Crystal record: Ti2Ag3 (P4/nmm)

This crystal was built from Ti2Au3 (I4/mmm) by replacing Au by Ag, then relaxing it anew from a structure of space group P4/nmm.

Method
VASP relaxed the cell in r2SCAN, with PBE PAW potentials (Ti_sv, Ag), a 450 eV cutoff, Gaussian smearing of 0.1 eV. A copy was also relaxed with PBEsol (VASP) and the machine-learned potential PET-OMat-S.

Computing times, on virtual CPUs of a shared Intel Xeon server
Method | k-points | One run
r2SCAN (VASP) | 10×10×2 | not given
r2SCAN (GPAW) | 10×10×2 | 6.2 min on 8 CPUs
PBEsol (VASP) | 10×10×2 | not given
SCAN+rVV10 (VASP) | 10×10×2 | not given
revTPSS (VASP) | 10×10×2 | not given
PET-OMat-S | n/a | under 1 s on 1 CPU
PBEsol+DMFT (w2dynamics) | 10×10×2 | not given
One run is the wall time to compute the 10-atom cell from scratch, at fixed geometry with those k-points, plus any analysis of its bands, orbitals and charges, which differs between methods. DMFT's k-points and times are for primitive cells, which can have fewer atoms, and one run covers its bands and all the iterations of its loop.

r2SCAN tends to overstate a metal's moments. The density of states is a broadened average over interpolated bands, and can be 20% or more from the value at the Fermi level itself. The spins were started parallel, and another order may lie lower.

Structure
The crystal is tetragonal (P4/nmm). Its primitive cell in POSCAR format:
Ti2Ag3
1.0
3.3382 0 0
0 3.3382 0
0 0 15.1943
Ti Ag
4 6
Direct
0.5 0 0.0523
0 0.5 0.9477
0.5 0 0.6491
0 0.5 0.3509
0.5 0 0.253
0 0.5 0.747
0.5 0 0.4503
0 0.5 0.5497
0.5 0 0.8481
0 0.5 0.1519

Properties
Property | r2SCAN | PBEsol | PET-OMat-S
Formation energy (eV/atom) | 0.013 | −0.018 | 0.009
Spin moment per atom (μB) | 0.15 | 0.11 | n/a
Volume per atom (Å³) | 16.93 | 16.41 | 17.22
Bulk modulus (GPa) | n/a | n/a | 110
Density of states at E_F (states/eV per atom) | 0.45 | 0.53 | n/a

It has no band gap in r2SCAN, and the states at the Fermi level are mainly Ti d. The force field EAM has no result, as it relaxes the crystal to another structure. Dynamical mean-field theory (PBEsol+DMFT in w2dynamics; U = 3.7 eV and J = 0.57 eV on Ti d) describes the paramagnet at 600 K. Such results depend on U and J. The paramagnet is a metal whose quasiparticles are damped, so its mass enhancement is rough. It has a mass enhancement of 1.6 and no large unscreened d moment.

Stability
At 0 K, PET-OMat-S finds no imaginary vibration in a supercell of 40 atoms.